Relaxed structures: Ti3MoGa2

In Ti3MoGa2, every Ga atom was replaced by Al, Zn, In or Pb. Each began in the structure of Ti3MoGa2, and the atoms and the lattice relaxed within its symmetry.

Ti3MoGa2 (Cmmm), relaxed in PBEsol (our DFT code):
{"group": "Cmmm", "cell": {"a": 4.254, "b": 12.84, "c": 3.347}, "sites": [["Ga", "4j", 0, 0.1581, 0.5], ["Mo", "2c", 0, 0.5, 0.5], ["Ti", "2a", 0, 0, 0], ["Ti", "4i", 0, 0.3327, 0]]}

Ti3MoGa2 (Cmmm), relaxed in r2SCAN-L (VASP):
{"group": "Cmmm", "cell": {"a": 4.284, "b": 12.949, "c": 3.383}, "sites": [["Ga", "4j", 0, 0.1575, 0.5], ["Mo", "2c", 0, 0.5, 0.5], ["Ti", "2a", 0, 0, 0], ["Ti", "4i", 0, 0.3319, 0]]}

Ti3MoGa2 (Cmmm), relaxed in r2SCAN+SOC (our DFT code):
{"group": "Cmmm", "cell": {"a": 4.29, "b": 12.942, "c": 3.369}, "sites": [["Ga", "4j", 0, 0.1576, 0.5], ["Mo", "2c", 0, 0.5, 0.5], ["Ti", "2a", 0, 0, 0], ["Ti", "4i", 0, 0.3325, 0]]}

Ti3MoGa2 (Cmmm), relaxed in HSE06 (our DFT code):
{"group": "Cmmm", "cell": {"a": 4.297, "b": 12.896, "c": 3.361}, "sites": [["Ga", "4j", 0, 0.1583, 0.5], ["Mo", "2c", 0, 0.5, 0.5], ["Ti", "2a", 0, 0, 0], ["Ti", "4i", 0, 0.3338, 0]]}

Ti3MoGa2 (Cmmm), relaxed in WC (SIESTA):
{"group": "Cmmm", "cell": {"a": 4.27, "b": 12.887, "c": 3.357}, "sites": [["Ga", "4j", 0, 0.1582, 0.5], ["Mo", "2c", 0, 0.5, 0.5], ["Ti", "2a", 0, 0, 0], ["Ti", "4i", 0, 0.3328, 0]]}

Ti3MoAl2 (Cmmm), relaxed in PBEsol (our DFT code):
{"group": "Cmmm", "cell": {"a": 4.362, "b": 12.936, "c": 3.325}, "sites": [["Al", "4j", 0, 0.1629, 0.5], ["Mo", "2c", 0, 0.5, 0.5], ["Ti", "2a", 0, 0, 0], ["Ti", "4i", 0, 0.338, 0]]}

Ti3MoAl2 (Cmmm), relaxed in r2SCAN+SOC (our DFT code):
{"group": "Cmmm", "cell": {"a": 4.393, "b": 13.039, "c": 3.343}, "sites": [["Al", "4j", 0, 0.1625, 0.5], ["Mo", "2c", 0, 0.5, 0.5], ["Ti", "2a", 0, 0, 0], ["Ti", "4i", 0, 0.3374, 0]]}

Ti3MoZn2 (Cmmm), relaxed in PBEsol (our DFT code):
{"group": "Cmmm", "cell": {"a": 4.366, "b": 12.932, "c": 3.209}, "sites": [["Mo", "2c", 0, 0.5, 0.5], ["Ti", "2a", 0, 0, 0], ["Ti", "4i", 0, 0.339, 0], ["Zn", "4j", 0, 0.1672, 0.5]]}

Ti3MoZn2 (Cmmm), relaxed in r2SCAN+SOC (our DFT code):
{"group": "Cmmm", "cell": {"a": 4.401, "b": 13.05, "c": 3.233}, "sites": [["Mo", "2c", 0, 0.5, 0.5], ["Ti", "2a", 0, 0, 0], ["Ti", "4i", 0, 0.339, 0], ["Zn", "4j", 0, 0.1665, 0.5]]}

Ti3MoIn2 (Cmmm), relaxed in PBEsol (our DFT code):
{"group": "Cmmm", "cell": {"a": 4.599, "b": 13.472, "c": 3.36}, "sites": [["In", "4j", 0, 0.1668, 0.5], ["Mo", "2c", 0, 0.5, 0.5], ["Ti", "2a", 0, 0, 0], ["Ti", "4i", 0, 0.3489, 0]]}

Ti3MoIn2 (Cmmm), relaxed in r2SCAN+SOC (our DFT code):
{"group": "Cmmm", "cell": {"a": 4.643, "b": 13.605, "c": 3.379}, "sites": [["In", "4j", 0, 0.1664, 0.5], ["Mo", "2c", 0, 0.5, 0.5], ["Ti", "2a", 0, 0, 0], ["Ti", "4i", 0, 0.3486, 0]]}

Ti3MoPb2 (Cmmm), relaxed in PBEsol (our DFT code):
{"group": "Cmmm", "cell": {"a": 4.52, "b": 13.165, "c": 3.652}, "sites": [["Mo", "2c", 0, 0.5, 0.5], ["Pb", "4j", 0, 0.1593, 0.5], ["Ti", "2a", 0, 0, 0], ["Ti", "4i", 0, 0.3402, 0]]}

Ti3MoPb2 (Cmmm), relaxed in r2SCAN-L (VASP):
{"group": "Cmmm", "cell": {"a": 4.57, "b": 13.286, "c": 3.708}, "sites": [["Mo", "2c", 0, 0.5, 0.5], ["Pb", "4j", 0, 0.1592, 0.5], ["Ti", "2a", 0, 0, 0], ["Ti", "4i", 0, 0.3398, 0]]}

Ti3MoPb2 (Cmmm), relaxed in r2SCAN+SOC (our DFT code):
{"group": "Cmmm", "cell": {"a": 4.526, "b": 13.256, "c": 3.693}, "sites": [["Mo", "2c", 0, 0.5, 0.5], ["Pb", "4j", 0, 0.158, 0.5], ["Ti", "2a", 0, 0, 0], ["Ti", "4i", 0, 0.3377, 0]]}

Ti3MoPb2 (Cmmm), relaxed in HSE06 (our DFT code):
{"group": "Cmmm", "cell": {"a": 4.519, "b": 13.126, "c": 3.701}, "sites": [["Mo", "2c", 0, 0.5, 0.5], ["Pb", "4j", 0, 0.1584, 0.5], ["Ti", "2a", 0, 0, 0], ["Ti", "4i", 0, 0.3378, 0]]}

Ti3MoPb2 (Cmmm), relaxed in WC (SIESTA):
{"group": "Cmmm", "cell": {"a": 4.561, "b": 13.245, "c": 3.653}, "sites": [["Mo", "2c", 0, 0.5, 0.5], ["Pb", "4j", 0, 0.1599, 0.5], ["Ti", "2a", 0, 0, 0], ["Ti", "4i", 0, 0.3414, 0]]}

Ti3MoAl2 (Cmmm), held on the lattice of Ti3MoGa2, relaxed in r2SCAN (our DFT code):
{"group": "Cmmm", "cell": {"a": 4.29, "b": 12.94, "c": 3.37}, "sites": [["Al", "4j", 0, 0.1622, 0.5], ["Mo", "2c", 0, 0.5, 0.5], ["Ti", "2a", 0, 0, 0], ["Ti", "4i", 0, 0.336, 0]]}

Ti3MoAl2 (Cmmm), held on the lattice of Ti3MoGa2, relaxed in PBEsol (our DFT code):
{"group": "Cmmm", "cell": {"a": 4.254, "b": 12.84, "c": 3.347}, "sites": [["Al", "4j", 0, 0.1627, 0.5], ["Mo", "2c", 0, 0.5, 0.5], ["Ti", "2a", 0, 0, 0], ["Ti", "4i", 0, 0.3365, 0]]}

Ti3MoAl2 (Cmmm), held on the lattice of Ti3MoGa2, relaxed in r2SCAN+SOC (our DFT code):
{"group": "Cmmm", "cell": {"a": 4.29, "b": 12.943, "c": 3.369}, "sites": [["Al", "4j", 0, 0.1621, 0.5], ["Mo", "2c", 0, 0.5, 0.5], ["Ti", "2a", 0, 0, 0], ["Ti", "4i", 0, 0.3359, 0]]}
